Cubic Tb4CoGa12 from first principles

The starting structure is that of Er4NiGa12 (Im-3m), with Er replaced by Tb, and Ni replaced by Co.

Method
VASP relaxed the atoms and the lattice in PBE, with PBE PAW potentials (Co, Ga_d, Tb_3), a 520 eV cutoff, Gaussian smearing of 0.1 eV and 5×5×5 k-points along the computed cell's own vectors. The spins are collinear and spin–orbit coupling is left out, so no moment has an orbital part. An atom's moment is the part within a sphere round it, so the atoms' moments needn't add up to the cell's.

Computing times, on virtual CPUs of a shared Intel Xeon server
Method | k-points | Work | Runs | Total CPU time
PBE (VASP) | 5×5×5 | 1 cell of 17 atoms, relaxed | 1 | 26 min
A total includes any relaxation, mostly from another method's geometry, and further runs for band edges, spin states, other properties or references, whose cells and meshes can differ.

The 4f electrons of Tb are frozen in the core, as in Tb³⁺, so no computed moment includes theirs. By Hund's rules the free ion has 9 μB, from spin and orbit together, and a crystal's field can lower that. The PBE formation energy is against the pure elements, each relaxed by the same method, and has no fitted corrections. In a test on known compounds, such values lay typically 0.05 eV per atom from measured enthalpies, and over 0.18 in one case of ten. It doesn't show whether the crystal is stable against other compounds.

Structure
The crystal is cubic, Im-3m (No. 229), with a = 8.598 Å. These and the sites are of the conventional cell, and the computed one has 17 atoms.

Element | Site | Position | Spin moment in PBE, without the 4f electrons of Tb (μB)
Co | 2a | 0, 0, 0 | 0.00
Ga | 12d | 0, 1/4, 1/2 | 0.00
Ga | 12e | 0, 0, 0.2827 | 0.00
Tb | 8c | 1/4, 1/4, 1/4 | 0.00

Results
Property | Method and value
Net spin moment of the 17-atom cell, without the 4f electrons of Tb | PBE gives 0.00 μB
Formation energy | PBE gives −0.560 eV/atom
Volume | PBE gives 18.69 Å³ per atom

In PBE the state given has no atom with a moment of 0.1 μB or more, and no gap or one of under 0.1 eV. Its spins started with sizes of 2.5 μB on Co. The crystal was relaxed from a start with parallel spins. No antiparallel start was tried, and one might keep its moments. The relaxation kept the symmetry of the atoms and their starting spins. Any distortions of under 0.02 Å were then averaged out.